Relaxed structures: LaPdGa6

Biaxial strain was applied to LaPdGa6 in the (110) plane. Positive strain is tensile. Indices refer to the conventional cell of the ordered crystal (P4/mmm). The atoms and the rest of the lattice relaxed, so that the only stress is the imposed one.

LaPdGa6 (P4/mmm), -1.2% biaxial strain in the (110) plane, relaxed in PBE (GPAW):
{"group": "Cmmm", "cell": {"a": 6.192, "b": 6.354, "c": 7.901}, "sites": [["Ga", "4l", 0, 0.5, 0.1538], ["Ga", "8m", 0.25, 0.25, 0.3296], ["La", "2a", 0, 0, 0], ["Pd", "2d", 0, 0, 0.5]]}

LaPdGa6 (P4/mmm), -2.4% biaxial strain in the (110) plane, relaxed in PBE (GPAW):
{"group": "Cmmm", "cell": {"a": 6.117, "b": 6.469, "c": 7.805}, "sites": [["Ga", "4l", 0, 0.5, 0.1553], ["Ga", "8m", 0.25, 0.25, 0.3291], ["La", "2a", 0, 0, 0], ["Pd", "2d", 0, 0, 0.5]]}

LaPdGa6 (P4/mmm), -3.6% biaxial strain in the (110) plane, relaxed in PBE (GPAW):
{"group": "Cmmm", "cell": {"a": 6.042, "b": 6.559, "c": 7.709}, "sites": [["Ga", "4l", 0, 0.5, 0.1565], ["Ga", "8m", 0.25, 0.25, 0.3285], ["La", "2a", 0, 0, 0], ["Pd", "2d", 0, 0, 0.5]]}

LaPdGa6 (P4/mmm), -3.6% biaxial strain in the (110) plane, other dimensions held, relaxed in PBE (GPAW):
{"group": "Cmmm", "cell": {"a": 6.042, "b": 6.267, "c": 7.709}, "sites": [["Ga", "4l", 0, 0.5, 0.1541], ["Ga", "8m", 0.25, 0.25, 0.3279], ["La", "2a", 0, 0, 0], ["Pd", "2d", 0, 0, 0.5]]}
